Relaxed structures: AlP

Hydrostatic pressure was applied to AlP. The atoms and the lattice relaxed at each pressure.

AlP (P63mc), relaxed in PBEsol+D3 (SIESTA):
{"group": "P6_3mc", "cell": {"a": 3.857, "c": 6.353}, "sites": [["Al", "2b", "1/3", "2/3", 0.0004], ["P", "2b", "1/3", "2/3", 0.3744]]}

AlP (P63mc), at 0.5 GPa, relaxed in r2SCAN (VASP):
{"group": "P6_3mc", "cell": {"a": 3.855, "c": 6.335}, "sites": [["Al", "2b", "1/3", "2/3", 0.0001], ["P", "2b", "1/3", "2/3", 0.3747]]}

AlP (P63mc), at 0.5 GPa, relaxed in PBEsol+D3(BJ) (GPAW):
{"group": "P6_3mc", "cell": {"a": 3.828, "c": 6.286}, "sites": [["Al", "2b", "1/3", "2/3", 0], ["P", "2b", "1/3", "2/3", 0.3748]]}

AlP (P63mc), at 0.5 GPa, relaxed in PBEsol+D3 (SIESTA):
{"group": "P6_3mc", "cell": {"a": 3.85, "c": 6.343}, "sites": [["Al", "2b", "1/3", "2/3", 0.0005], ["P", "2b", "1/3", "2/3", 0.3743]]}

AlP (P63mc), at 1 GPa, relaxed in r2SCAN (VASP):
{"group": "P6_3mc", "cell": {"a": 3.848, "c": 6.324}, "sites": [["Al", "2b", "1/3", "2/3", 0.0001], ["P", "2b", "1/3", "2/3", 0.3747]]}

AlP (P63mc), at 1 GPa, relaxed in PBEsol+D3(BJ) (GPAW):
{"group": "P6_3mc", "cell": {"a": 3.821, "c": 6.275}, "sites": [["Al", "2b", "1/3", "2/3", 0.0001], ["P", "2b", "1/3", "2/3", 0.3747]]}

AlP (P63mc), at 1 GPa, relaxed in PBEsol+D3 (SIESTA):
{"group": "P6_3mc", "cell": {"a": 3.842, "c": 6.331}, "sites": [["Al", "2b", "1/3", "2/3", 0.0005], ["P", "2b", "1/3", "2/3", 0.3743]]}

AlP (P63mc), at 2 GPa, relaxed in r2SCAN (VASP):
{"group": "P6_3mc", "cell": {"a": 3.835, "c": 6.303}, "sites": [["Al", "2b", "1/3", "2/3", 0.0002], ["P", "2b", "1/3", "2/3", 0.3746]]}

AlP (P63mc), at 2 GPa, relaxed in PBEsol+D3(BJ) (GPAW):
{"group": "P6_3mc", "cell": {"a": 3.808, "c": 6.255}, "sites": [["Al", "2b", "1/3", "2/3", 0.0001], ["P", "2b", "1/3", "2/3", 0.3747]]}

AlP (P63mc), at 2 GPa, relaxed in PBEsol+D3 (SIESTA):
{"group": "P6_3mc", "cell": {"a": 3.828, "c": 6.31}, "sites": [["Al", "2b", "1/3", "2/3", 0.0006], ["P", "2b", "1/3", "2/3", 0.3742]]}
